Relaxed structures: SbFeO3

In SbFeO3, the spins of the Fe atoms were started parallel, alternating in sign from one plane of Fe to the next, or absent. Indices refer to the conventional cell of the ordered crystal (R3c). The atoms, the lattice and the sizes of the moments relaxed in each state.

SbFeO3 (R3c), spins ferromagnetic, relaxed in LDA (VASP):
{"group": "R3c", "cell": {"a": 5.351, "c": 13.153}, "sites": [["Fe", "6a", 0, 0, 0.2163], ["O", "18b", 0.1202, 0.3532, 0.2863], ["Sb", "6a", 0, 0, 0.0018]]}

SbFeO3 (R3c), spins alternating (0001) planes, relaxed in LDA (VASP):
{"group": "R3c", "cell": {"a": 5.465, "c": 13.313}, "sites": [["Fe", "6a", 0, 0, 0.2764], ["O", "18b", 0.0249, 0.4412, 0.0505], ["Sb", "6a", 0, 0, 0.495]]}

SbFeO3 (R3c), no spin, relaxed in LDA (VASP):
{"group": "R3c", "cell": {"a": 5.325, "c": 12.635}, "sites": [["Fe", "6a", 0, 0, 0.22], ["O", "18b", 0.102, 0.3585, 0.2873], ["Sb", "6a", 0, 0, 0.495]]}
